Relaxed structures: Sc3CoAu2

One point defect at a time was put into Sc3CoAu2: Au-on-Sc antisite (14-fold site); Sc-on-Co antisite. The perfect cell has 24 atoms. Its lattice was held, and the atoms relaxed.

A neutral Au-on-Sc antisite (14-fold site) in Sc3CoAu2 (P4/mmm), 24-atom cell, spin-polarized, relaxed in PBEsol:
{"group": "I4/mmm", "cell": {"a": 6.44, "c": 20.247}, "sites": [["Au", "2a", 0, 0, 0], ["Au", "16m", 0.2444, 0.2444, 0.4103], ["Co", "8f", 0.25, 0.25, 0.25], ["Sc", "2b", 0, 0, 0.5], ["Sc", "4c", 0, 0.5, 0], ["Sc", "4e", 0, 0, 0.1748], ["Sc", "4e", 0, 0, 0.3248], ["Sc", "8g", 0, 0.5, 0.1767]]}

A neutral Au-on-Sc antisite (14-fold site) in Sc3CoAu2 (P4/mmm), 24-atom cell, spin-polarized, relaxed in r2SCAN:
{"group": "I4/mmm", "cell": {"a": 6.53, "c": 20.446}, "sites": [["Au", "2a", 0, 0, 0], ["Au", "16m", 0.2433, 0.2433, 0.4099], ["Co", "8f", 0.25, 0.25, 0.25], ["Sc", "2b", 0, 0, 0.5], ["Sc", "4c", 0, 0.5, 0], ["Sc", "4e", 0, 0, 0.1736], ["Sc", "4e", 0, 0, 0.3252], ["Sc", "8g", 0, 0.5, 0.1759]]}

A neutral Sc-on-Co antisite in Sc3CoAu2 (P4/mmm), 24-atom cell, spin-polarized, relaxed in PBEsol:
{"group": "I4/mmm", "cell": {"a": 6.44, "c": 20.247}, "sites": [["Au", "4e", 0, 0, 0.1722], ["Au", "4e", 0, 0, 0.3459], ["Au", "8g", 0, 0.5, 0.1622], ["Co", "2a", 0, 0, 0], ["Co", "4c", 0, 0.5, 0], ["Sc", "2b", 0, 0, 0.5], ["Sc", "8f", 0.25, 0.25, 0.25], ["Sc", "16m", 0.2361, 0.2361, 0.0763]]}

A neutral Sc-on-Co antisite in Sc3CoAu2 (P4/mmm), 24-atom cell, spin-polarized, relaxed in r2SCAN (doubtful):
{"group": "I4/mmm", "cell": {"a": 6.53, "c": 20.446}, "sites": [["Au", "4e", 0, 0, 0.1533], ["Au", "4e", 0, 0, 0.3281], ["Au", "8g", 0, 0.5, 0.1628], ["Co", "2b", 0, 0, 0.5], ["Co", "4c", 0, 0.5, 0], ["Sc", "2a", 0, 0, 0], ["Sc", "8f", 0.25, 0.25, 0.25], ["Sc", "16m", 0.2364, 0.2364, 0.4223]]}
